Relaxed structures: Hf2InC

Films of Hf2InC with (10-10) faces were cut to different thicknesses. Each has the bulk's composition, and bare surfaces. Indices refer to the conventional cell of the ordered crystal (P63/mmc). The in-plane lattice was held at the bulk's, and all atoms relaxed.

The (10-10) surface of Hf2InC (P63/mmc), 5.8 Å film, relaxed in PBE:
16
Lattice="3.3265 0 0 0 14.8898 0 0 0 17.8014" pbc="T T F"
In 0 11.167 5.387
Hf 0 1.975 7.275
Hf 0 5.47 7.275
C 1.663 0.552 7.503
C 1.663 6.893 7.503
Hf 0 8.412 7.991
Hf 0 13.923 7.991
In 1.663 11.167 8.089
In 0 3.722 9.712
Hf 1.663 0.967 9.81
Hf 1.663 6.478 9.81
C 0 7.997 10.298
C 0 14.338 10.298
Hf 1.663 9.42 10.526
Hf 1.663 12.915 10.526
In 1.663 3.722 12.415

The (10-10) surface of Hf2InC (P63/mmc), 8.6 Å film, relaxed in PBE:
24
Lattice="3.3265 0 0 0 14.8898 0 0 0 20.6823" pbc="T T F"
In 0 11.167 6.35
Hf 0 1.678 6.8
Hf 0 5.767 6.8
C 1.663 0.389 7.421
C 1.663 7.056 7.421
Hf 0 8.432 8.272
Hf 0 13.902 8.272
In 0 3.722 8.868
In 1.663 11.167 9.05
Hf 1.663 1.305 9.58
Hf 1.663 6.14 9.58
C 0 0 10.341
C 0 7.445 10.341
Hf 1.663 8.749 11.102
Hf 1.663 13.585 11.102
In 1.663 3.722 11.632
In 0 11.167 11.815
Hf 0 0.987 12.41
Hf 0 6.457 12.41
C 1.663 7.834 13.261
C 1.663 14.501 13.261
Hf 0 9.123 13.882
Hf 0 13.212 13.882
In 0 3.722 14.332

The (10-10) surface of Hf2InC (P63/mmc), 11.5 Å film, relaxed in PBE:
32
Lattice="3.3265 0 0 0 14.8898 0 0 0 23.5631" pbc="T T F"
In 0 11.167 6.535
Hf 0 1.414 6.686
Hf 0 6.031 6.686
C 1.663 0.197 7.391
C 1.663 7.248 7.391
Hf 0 8.535 8.36
Hf 0 13.8 8.36
In 0 3.722 8.461
In 1.663 11.167 9.305
Hf 1.663 1.289 9.462
Hf 1.663 6.156 9.462
C 0 0.026 10.352
C 0 7.419 10.352
Hf 1.663 8.65 11.251
Hf 1.663 13.685 11.251
In 1.663 3.722 11.403
In 0 11.167 12.16
Hf 0 1.205 12.312
Hf 0 6.24 12.312
C 1.663 7.471 13.211
C 1.663 14.864 13.211
Hf 0 8.734 14.101
Hf 0 13.601 14.101
In 0 3.722 14.259
In 1.663 11.167 15.102
Hf 1.663 1.09 15.203
Hf 1.663 6.355 15.203
C 0 7.641 16.172
C 0 14.693 16.172
Hf 1.663 8.859 16.877
Hf 1.663 13.475 16.877
In 1.663 3.722 17.028

The (10-10) surface of Hf2InC (P63/mmc), 14.4 Å film, relaxed in PBE:
40
Lattice="3.3265 0 0 0 14.8898 0 0 0 26.4439" pbc="T T F"
In 0 11.167 6.512
Hf 0 1.381 6.694
Hf 0 6.064 6.694
C 1.663 0.161 7.383
C 1.663 7.284 7.383
Hf 0 8.562 8.372
Hf 0 13.773 8.372
In 0 3.722 8.458
In 1.663 11.167 9.309
Hf 1.663 1.276 9.441
Hf 1.663 6.168 9.441
C 0 0.017 10.352
C 0 7.428 10.352
In 1.663 3.722 11.337
Hf 1.663 8.654 11.26
Hf 1.663 13.681 11.26
In 0 11.167 12.229
Hf 0 1.224 12.284
Hf 0 6.221 12.284
C 1.663 0 13.222
C 1.663 7.445 13.222
In 0 3.722 14.215
Hf 0 8.668 14.16
Hf 0 13.666 14.16
In 1.663 11.167 15.106
Hf 1.663 1.209 15.184
Hf 1.663 6.236 15.184
C 0 7.462 16.092
C 0 14.873 16.092
Hf 1.663 8.721 17.003
Hf 1.663 13.613 17.003
In 1.663 3.722 17.135
In 0 11.167 17.986
Hf 0 1.117 18.072
Hf 0 6.328 18.072
C 1.663 7.606 19.061
C 1.663 14.729 19.061
Hf 0 8.826 19.75
Hf 0 13.509 19.75
In 0 3.722 19.932
